Relaxed structures: PbB2O3F2

Sheets with different numbers of (0001) layers were taken from layered PbB2O3F2, stacked as in the bulk. Each sheet stands free in vacuum, and its atoms and in-plane lattice relaxed.

A sheet of PbB2O3F2 (P31m), 1 layer, relaxed in r2SCAN+rVV10 (VASP):
8
Lattice="4.5952 0 0 -2.2976 3.9795 0 0 0 16.5837" pbc="T T F"
Pb 0 0 6.863
O 1.907 0 8.053
O -0.953 1.651 8.053
O 1.344 2.328 8.053
B 2.298 1.327 8.652
B 0 2.653 8.652
F 2.298 1.327 9.987
F 0 2.653 9.987

A sheet of PbB2O3F2 (P31m), 1 layer, relaxed in rev-vdW-DF2 (VASP):
8
Lattice="4.6319 0 0 -2.316 4.0114 0 0 0 16.5837" pbc="T T F"
Pb 0 0 6.866
O 1.939 0 8.046
O -0.969 1.679 8.046
O 1.347 2.332 8.046
B 2.316 1.337 8.651
B 0 2.674 8.651
F 2.316 1.337 9.996
F 0 2.674 9.996
